Relaxed structures: Cd2Hg3S3Se2

In Cd2Hg3S3Se2, one Se atom in 6 (site 2 of 2) was replaced by As or Sb. All runs used one cell of 30 atoms, in which the atoms and the lattice relaxed.

Cd2Hg3S3Se2 (Imm2), relaxed in r2SCAN+rVV10:
{"group": "Imm2", "cell": {"a": 4.233, "b": 4.236, "c": 29.761}, "sites": [["Cd", "2b", 0, 0.5, 0.7961], ["Cd", "2b", 0, 0.5, 0.9979], ["Hg", "2b", 0, 0.5, 0.2003], ["Hg", "2b", 0, 0.5, 0.4019], ["Hg", "2b", 0, 0.5, 0.6037], ["S", "2a", 0, 0, 0.2488], ["S", "2a", 0, 0, 0.4506], ["S", "2a", 0, 0, 0.6521], ["Se", "2a", 0, 0, 0.0502], ["Se", "2a", 0, 0, 0.8484]]}

Cd2Hg3S3Se2 (started in Imm2), relaxed in HISS:
{"group": "C2", "cell": {"a": 5.975, "b": 29.794, "c": 4.225, "beta": 134.99}, "sites": [["Cd", "2b", 0, 0.7961, 0.5], ["Cd", "2b", 0, 0.998, 0.5], ["Hg", "2b", 0, 0.2002, 0.5], ["Hg", "2b", 0, 0.4018, 0.5], ["Hg", "2b", 0, 0.6036, 0.5], ["S", "2a", 0, 0.2486, 0], ["S", "2a", 0, 0.4504, 0], ["S", "2a", 0, 0.6521, 0], ["Se", "2a", 0, 0.0506, 0], ["Se", "2a", 0, 0.8487, 0]]}

As substituting for Se (site 2 of 2) in Cd2Hg3S3Se2 (Imm2), 1 in 6, relaxed in r2SCAN:
30
Lattice="4.2425 4.231 0 4.2218 -8.4412 0 -2.1213 -2.1155 -15.1214" pbc="T T T"
As -0.003 -2.112 -13.727
Se 4.209 -6.353 -13.548
Se 4.248 -2.081 -13.548
Hg 4.229 -4.217 -11.953
Hg -0.074 -4.008 -12.041
Hg 0.067 -0.216 -12.041
S 2.129 -8.43 -10.533
S 2.086 -4.235 -10.533
S 2.118 0.003 -10.478
Hg 2.107 -6.333 -9.064
Hg 6.318 -6.29 -9.066
Hg 2.14 -2.144 -9.066
S 4.218 -6.328 -7.579
S -0.003 -2.112 -7.607
S 4.24 -2.106 -7.579
Cd 4.229 -4.217 -6.15
Cd 0.007 -0.015 -6.169
Cd 4.228 0.022 -6.169
Se 2.104 -4.192 -4.583
Se 6.354 -4.242 -4.583
Se 2.118 0.003 -4.579
Hg 6.35 -2.102 -3.027
Hg 6.321 -6.346 -2.931
Hg 2.137 -2.088 -2.931
S 4.19 -6.314 -1.497
S 4.267 -2.12 -1.497
S 4.239 2.119 -1.507
Cd 8.416 -4.204 -0.058
Cd 4.284 0.001 -0.058
Cd 4.229 -4.217 -0.035

As substituting for Se (site 2 of 2) in Cd2Hg3S3Se2 (Imm2), 1 in 6, relaxed in PBEsol:
30
Lattice="4.2057 4.1899 0 4.1877 -8.3616 0 -2.1029 -2.0949 -15.0015" pbc="T T T"
As -0.003 -2.092 -13.601
Se 4.175 -6.294 -13.447
Se 4.212 -2.062 -13.447
Hg 4.194 -4.178 -11.863
Hg -0.041 -4 -11.934
Hg 0.035 -0.183 -11.934
S 2.105 -8.351 -10.444
S 2.077 -4.194 -10.444
S 2.1 0.003 -10.415
Hg 2.091 -6.273 -8.98
Hg 6.272 -6.249 -8.996
Hg 2.115 -2.106 -8.996
S 4.188 -6.269 -7.525
S -0.003 -2.092 -7.549
S 4.199 -2.086 -7.525
Cd 4.194 -4.178 -6.106
Cd 0.006 -0.013 -6.12
Cd 4.193 0.019 -6.12
Se 2.088 -4.157 -4.547
Se 6.299 -4.198 -4.547
Se 2.1 0.003 -4.543
Hg 6.297 -2.083 -2.987
Hg 6.272 -6.282 -2.91
Hg 2.115 -2.074 -2.91
S 4.16 -6.259 -1.488
S 4.227 -2.097 -1.488
S 4.203 2.098 -1.498
Cd 8.357 -4.168 -0.056
Cd 4.236 0.003 -0.056
Cd 4.194 -4.178 -0.043

As substituting for Se (site 2 of 2) in Cd2Hg3S3Se2 (Imm2), 1 in 6, relaxed in r2SCAN+rVV10:
30
Lattice="4.22 4.2081 0 4.1924 -8.3886 0 -2.11 -2.1041 -15.0422" pbc="T T T"
As -0.005 -2.099 -13.672
Se 4.179 -6.32 -13.466
Se 4.225 -2.059 -13.466
Hg -0.094 -3.971 -11.976
Hg 0.084 -0.228 -11.976
Hg 4.202 -4.19 -11.889
S 2.119 -8.377 -10.489
S 2.064 -4.21 -10.489
S 2.105 0.005 -10.411
Hg 2.092 -6.294 -9.026
Hg 6.27 -6.237 -9.017
Hg 2.134 -2.142 -9.017
S -0.005 -2.099 -7.577
S 4.185 -6.287 -7.54
S 4.218 -2.092 -7.54
Cd 4.202 -4.19 -6.115
Cd 0.01 -0.018 -6.14
Cd 4.201 0.028 -6.14
Se 2.086 -4.155 -4.559
Se 6.317 -4.224 -4.559
Se 2.105 0.005 -4.554
Hg 6.312 -2.086 -3.029
Hg 6.274 -6.311 -2.903
Hg 2.129 -2.068 -2.903
S 4.152 -6.272 -1.489
S 4.251 -2.107 -1.489
S 4.215 2.109 -1.499
Cd 8.351 -4.173 -0.058
Cd 4.272 0.001 -0.058
Cd 4.202 -4.19 -0.028

As substituting for Se (site 2 of 2) in Cd2Hg3S3Se2 (Imm2), 1 in 6, relaxed in HSE06:
30
Lattice="4.2261 4.2212 0 4.2328 -8.4491 0 -2.113 -2.1106 -15.169" pbc="T T T"
As 0.001 -2.112 -13.718
Se 4.224 -6.357 -13.6
Se 4.237 -2.094 -13.6
Hg -0.014 -4.049 -12.06
Hg 0.016 -0.174 -12.06
Hg 4.231 -4.226 -12.004
S 2.125 -8.435 -10.55
S 2.11 -4.238 -10.55
S 2.114 -0.001 -10.536
Hg 2.117 -6.336 -9.076
Hg 6.328 -6.33 -9.099
Hg 2.133 -2.121 -9.099
S 4.231 -6.338 -7.608
S 0.001 -2.112 -7.634
S 4.231 -2.113 -7.608
Cd 4.231 -4.226 -6.174
Cd 0.005 -0.014 -6.186
Cd 4.223 0.011 -6.186
Se 2.112 -4.209 -4.593
Se 6.349 -4.243 -4.593
Se 2.114 -0.001 -4.588
Hg 6.332 -6.348 -2.963
Hg 2.129 -2.103 -2.963
Hg 6.344 -2.115 -3.018
S 4.209 -6.324 -1.511
S 4.252 -2.127 -1.511
S 4.227 2.11 -1.52
Cd 8.439 -4.223 -0.066
Cd 4.248 -0.008 -0.066
Cd 4.231 -4.226 -0.046

Sb substituting for Se (site 2 of 2) in Cd2Hg3S3Se2 (Imm2), 1 in 6, spin-polarized, relaxed in r2SCAN (doubtful):
30
Lattice="4.2676 4.268 0 4.1924 -8.4605 0 -2.1338 -2.134 -15.2504" pbc="T T T"
Sb -0.013 -2.121 -13.843
Se 4.198 -6.39 -13.665
Se 4.237 -2.045 -13.665
Hg 4.217 -4.218 -12.119
Hg -0.165 -4.071 -11.986
Hg 0.14 -0.172 -11.986
S 2.068 -8.443 -10.615
S 2.099 -4.261 -10.615
S 2.121 0.013 -10.399
Hg 2.084 -6.352 -9.135
Hg 6.286 -6.203 -9.088
Hg 2.149 -2.232 -9.088
S -0.013 -2.121 -7.657
S 4.183 -6.335 -7.618
S 4.252 -2.1 -7.618
Cd 4.217 -4.218 -6.196
Cd 0.011 -0.02 -6.23
Cd 4.232 0.045 -6.23
Se 2.084 -4.193 -4.635
Se 6.351 -4.242 -4.635
Se 2.121 0.013 -4.639
Hg 6.351 -2.084 -3.114
Hg 6.247 -6.36 -3
Hg 2.187 -2.076 -3
S 4.255 2.147 -1.629
S 4.148 -6.3 -1.531
S 4.287 -2.136 -1.531
Cd 8.29 -4.213 -0.198
Cd 4.413 0.046 -0.198
Cd 4.217 -4.218 -0.015

Sb substituting for Se (site 2 of 2) in Cd2Hg3S3Se2 (Imm2), 1 in 6, spin-polarized, relaxed in PBEsol (doubtful):
30
Lattice="4.2091 4.1964 0 4.2053 -8.3891 0 -2.1045 -2.0982 -15.145" pbc="T T T"
Sb -0.001 -2.098 -13.736
Se 4.182 -6.323 -13.578
Se 4.231 -2.065 -13.578
Hg 4.207 -4.194 -12.008
Hg -0.019 -4.08 -11.918
Hg 0.018 -0.115 -11.918
S 2.076 -8.355 -10.503
S 2.128 -4.229 -10.503
S 2.104 0.001 -10.438
Hg 6.291 -6.247 -9.052
Hg 2.123 -2.141 -9.052
Hg 2.102 -6.292 -9.007
S 4.208 -6.294 -7.571
S -0.001 -2.098 -7.613
S 4.205 -2.094 -7.571
Cd 4.207 -4.194 -6.16
Cd 0.01 -0.021 -6.18
Cd 4.198 0.022 -6.18
Se 2.094 -4.154 -4.608
Se 6.32 -4.233 -4.608
Se 2.104 0.001 -4.6
Hg 6.311 -2.096 -3.09
Hg 6.263 -6.319 -2.964
Hg 2.15 -2.069 -2.964
S 4.208 2.099 -1.58
S 4.151 -6.253 -1.543
S 4.263 -2.135 -1.543
Cd 8.267 -4.183 -0.172
Cd 4.355 -0.008 -0.172
Cd 4.207 -4.194 -0.045

Sb substituting for Se (site 2 of 2) in Cd2Hg3S3Se2 (Imm2), 1 in 6, spin-polarized, relaxed in r2SCAN+rVV10:
30
Lattice="4.2716 4.2615 0 4.1407 -8.3921 0 -2.1358 -2.1308 -15.1081" pbc="T T T"
Cd 2.049 -6.305 -15.106
Sb -0.022 -2.109 -13.743
Se 4.149 -6.362 -13.517
Se 4.22 -1.987 -13.517
Hg 4.184 -4.174 -12.024
Hg -0.273 -4.009 -11.864
Hg 0.23 -0.208 -11.864
S 2.045 -8.386 -10.563
S 2.052 -4.224 -10.563
S 2.114 0.022 -10.224
Hg 2.049 -6.305 -9.101
Hg 6.212 -6.075 -8.988
Hg 2.157 -2.273 -8.988
S 4.118 -6.274 -7.553
S -0.022 -2.109 -7.605
S 4.25 -2.074 -7.553
Cd 0.016 -0.025 -6.182
Cd 4.212 0.068 -6.182
Cd 4.184 -4.174 -6.126
Se 6.317 -4.205 -4.591
Se 2.051 -4.144 -4.591
Se 2.114 0.022 -4.6
Hg 6.32 -2.043 -3.104
Hg 6.171 -6.306 -2.95
Hg 2.197 -2.042 -2.95
S 4.25 2.153 -1.637
S 4.087 -6.247 -1.501
S 4.281 -2.102 -1.501
Cd 8.217 -4.172 -0.189
Cd 4.423 0.085 -0.189

Sb substituting for Se (site 2 of 2) in Cd2Hg3S3Se2 (Imm2), 1 in 6, spin-polarized, relaxed in HSE06:
30
Lattice="4.2708 4.2872 0 4.1758 -8.4788 0 -2.1354 -2.1436 -15.2433" pbc="T T T"
Sb -0.016 -2.128 -13.781
Se 4.207 -6.379 -13.665
Se 4.208 -2.068 -13.665
Hg 4.207 -4.223 -12.092
Hg -0.171 -4.142 -11.991
Hg 0.139 -0.113 -11.991
S 2.058 -8.466 -10.601
S 2.086 -4.268 -10.601
S 2.12 0.016 -10.402
Hg 2.072 -6.367 -9.127
Hg 6.289 -6.227 -9.091
Hg 2.126 -2.22 -9.091
S 4.178 -6.345 -7.625
S -0.016 -2.128 -7.641
S 4.237 -2.102 -7.625
Cd 4.207 -4.223 -6.201
Cd 0.007 -0.01 -6.225
Cd 4.232 0.042 -6.225
Se 2.081 -4.228 -4.624
Se 6.334 -4.219 -4.624
Se 2.12 0.016 -4.632
Hg 6.343 -2.08 -3.064
Hg 6.238 -6.352 -3.032
Hg 2.177 -2.095 -3.032
S 4.255 2.16 -1.65
S 4.158 -6.317 -1.527
S 4.257 -2.13 -1.527
Cd 8.306 -4.23 -0.213
Cd 4.379 0.07 -0.213
Cd 4.207 -4.223 -0.005

Sb substituting for Se (site 2 of 2) in Cd2Hg3S3Se2 (Imm2), 1 in 6, spin-polarized, relaxed in HISS:
30
Lattice="4.2393 4.2622 0 4.1455 -8.43 0 -2.1196 -2.1311 -15.1447" pbc="T T T"
Sb -0.016 -2.115 -13.673
Se 4.183 -6.337 -13.574
Se 4.171 -2.062 -13.574
Hg 4.177 -4.199 -12.009
Hg -0.157 -4.137 -11.912
Hg 0.126 -0.094 -11.912
S 2.041 -8.417 -10.526
S 2.074 -4.244 -10.526
S 2.104 0.016 -10.343
Hg 2.057 -6.33 -9.066
Hg 6.248 -6.2 -9.037
Hg 2.106 -2.198 -9.037
S 4.15 -6.309 -7.581
S -0.016 -2.115 -7.593
S 4.203 -2.09 -7.581
Cd 4.177 -4.199 -6.165
Cd 0.007 -0.008 -6.187
Cd 4.201 0.04 -6.187
Se 2.067 -4.207 -4.592
Se 6.287 -4.192 -4.592
Se 2.104 0.016 -4.598
Hg 6.192 -6.313 -3.016
Hg 2.162 -2.086 -3.016
Hg 6.296 -2.068 -3.04
S 4.224 2.147 -1.644
S 4.129 -6.278 -1.518
S 4.224 -2.12 -1.518
Cd 8.254 -4.207 -0.218
Cd 4.338 0.071 -0.218
Cd 4.177 -4.199 -0.002
